Relaxed structures: InTaO4

In InTaO4, one Ta atom in 4 was replaced by Co or Lu. All runs used one cell of 24 atoms, in which the atoms and the lattice relaxed.

Co substituting for Ta in InTaO4 (P2/c), 1 in 4, spin-polarized, relaxed in HSE06:
24
Lattice="-4.6449 0 -5.1215 4.9353 0 -5.1544 -4.7901 -5.7478 0.0164" pbc="T T T"
In 0.254 -1.008 -8.991
Ta -2.09 -3.813 -8.907
O -5.726 -5.014 -8.24
O -1.156 -2.264 -8.005
O -3.197 -3.411 -7.323
O 1.303 -0.677 -7.152
O -3.315 -0.813 -7.132
In -4.635 -4.673 -6.449
Co -2.214 -2.051 -6.414
O -1.112 -0.813 -5.697
O 3.85 -0.677 -5.709
O -1.23 -3.411 -5.505
O -6 -3.456 -5.42
O -3.271 -2.264 -4.824
O 1.499 -2.281 -4.832
O -3.557 -5.089 -4.627
O -8.282 -5.014 -4.556
Ta -2.337 -3.813 -3.921
In 0.109 -1.06 -3.853
O -5.805 -5.089 -3.047
O -1.281 -2.281 -2.874
O -3.363 -3.456 -2.254
Ta -2.359 -1.873 -1.276
In -4.727 -4.673 -1.225

Co substituting for Ta in InTaO4 (P2/c), 1 in 4, spin-polarized, relaxed in PBEsol:
24
Lattice="-4.6386 0 -5.0853 4.9548 0 -5.1417 -4.7967 -5.7306 0.0282" pbc="T T T"
Ta -2.095 -3.825 -8.856
In 0.277 -1.029 -8.949
O -5.692 -5.015 -8.198
O -1.154 -2.251 -7.927
O -3.19 -3.383 -7.271
O 1.354 -0.65 -7.151
O -3.309 -0.772 -7.098
In -4.653 -4.696 -6.38
Co -2.201 -1.966 -6.378
O -1.092 -0.772 -5.658
O 3.838 -0.65 -5.661
O -1.211 -3.383 -5.484
O -5.976 -3.424 -5.345
O -3.248 -2.251 -4.829
O 1.508 -2.307 -4.826
O -3.542 -5.09 -4.596
O -8.303 -5.015 -4.501
Ta -2.306 -3.825 -3.9
In 0.119 -1.082 -3.835
O -5.815 -5.09 -3.018
O -1.271 -2.307 -2.844
O -3.381 -3.424 -2.269
Ta -2.359 -1.867 -1.264
In -4.703 -4.696 -1.233

Co substituting for Ta in InTaO4 (P2/c), 1 in 4, spin-polarized, relaxed in r2SCAN:
24
Lattice="-4.6431 0 -5.0935 4.9596 0 -5.15 -4.8014 -5.7303 0.0283" pbc="T T T"
In 0.277 -1.025 -8.963
Ta -2.095 -3.826 -8.871
O -5.702 -5.015 -8.209
O -1.146 -2.254 -7.939
O -3.196 -3.388 -7.288
O 1.35 -0.654 -7.159
O -3.305 -0.775 -7.108
In -4.655 -4.69 -6.394
Co -2.203 -1.97 -6.388
O -1.101 -0.775 -5.668
O 3.847 -0.654 -5.674
O -1.209 -3.388 -5.488
O -5.986 -3.431 -5.357
O -3.26 -2.254 -4.837
O 1.512 -2.296 -4.832
O -3.545 -5.087 -4.605
O -8.306 -5.015 -4.511
Ta -2.31 -3.826 -3.906
In 0.119 -1.079 -3.841
O -5.82 -5.087 -3.021
O -1.274 -2.296 -2.851
O -3.38 -3.431 -2.269
Ta -2.361 -1.863 -1.266
In -4.71 -4.69 -1.232

Lu substituting for Ta in InTaO4 (P2/c), 1 in 4, spin-polarized, relaxed in HSE06:
24
Lattice="-4.7599 0 -5.376 4.8616 0 -5.2304 -4.8107 -5.8989 -0.0728" pbc="T T T"
Ta -2.254 -3.932 -9.338
In 0.089 -0.977 -9.281
O -5.95 -5.2 -8.536
O -1.262 -2.389 -8.512
O -3.41 -3.618 -7.781
O 1.119 -0.782 -7.294
In -4.725 -4.806 -6.755
Lu -2.342 -2.09 -6.665
O -6.149 -3.565 -5.818
O -0.944 -0.606 -5.823
O -1.273 -3.618 -5.55
O -8.355 -5.2 -4.94
O 1.433 -2.303 -4.942
O -3.594 -5.164 -4.815
O -3.422 -2.389 -4.819
Ta -2.43 -3.932 -3.993
In 0.038 -1.018 -3.977
O -5.951 -5.164 -3.286
O -1.357 -2.303 -3.012
O -3.396 -3.565 -2.283
O 1.021 -0.606 -2.132
Ta -2.393 -1.973 -1.362
In -4.82 -4.806 -1.345
O -1.043 -0.782 -0.66

Lu substituting for Ta in InTaO4 (P2/c), 1 in 4, spin-polarized, relaxed in PBEsol:
24
Lattice="-4.7687 0 -5.3094 4.922 0 -5.2111 -4.8453 -5.8782 -0.0491" pbc="T T T"
Ta -2.295 -3.938 -9.247
In 0.134 -0.987 -9.205
O -5.91 -5.187 -8.434
O -1.235 -2.379 -8.408
O -3.4 -3.605 -7.674
O 1.248 -0.753 -7.319
In -4.73 -4.84 -6.62
Lu -2.327 -1.956 -6.6
O 3.789 -0.753 -5.783
O -6.166 -3.548 -5.717
O -0.935 -0.622 -5.732
O -1.253 -3.605 -5.526
O -8.435 -5.187 -4.864
O 1.473 -2.317 -4.902
O -3.577 -5.125 -4.773
O -3.419 -2.379 -4.792
Ta -2.359 -3.938 -3.953
In 0.057 -1.001 -3.945
O -5.999 -5.125 -3.215
O -1.358 -2.317 -2.989
O -3.41 -3.548 -2.272
O 1.05 -0.622 -2.158
In -4.845 -4.84 -1.368
Ta -2.404 -1.968 -1.34

Lu substituting for Ta in InTaO4 (P2/c), 1 in 4, spin-polarized, relaxed in r2SCAN:
24
Lattice="-4.7654 0 -5.3585 4.8792 0 -5.2239 -4.8223 -5.8961 -0.0673" pbc="T T T"
Ta -2.272 -3.935 -9.299
In 0.1 -0.977 -9.26
O -5.941 -5.194 -8.511
O -1.258 -2.379 -8.479
O -3.411 -3.614 -7.741
O 1.157 -0.772 -7.303
In -4.731 -4.821 -6.707
Lu -2.34 -2.027 -6.648
O -6.154 -3.56 -5.785
O -0.93 -0.626 -5.81
O -1.269 -3.614 -5.554
O -8.384 -5.194 -4.919
O 1.442 -2.309 -4.932
O -3.589 -5.16 -4.808
O -3.422 -2.379 -4.816
Ta -2.408 -3.935 -3.996
In 0.043 -1.01 -3.968
O -5.971 -5.16 -3.264
O -1.356 -2.309 -3.005
O -3.405 -3.56 -2.287
O 1.015 -0.626 -2.127
In -4.828 -4.821 -1.364
Ta -2.397 -1.999 -1.356
O -1.072 -0.772 -0.634
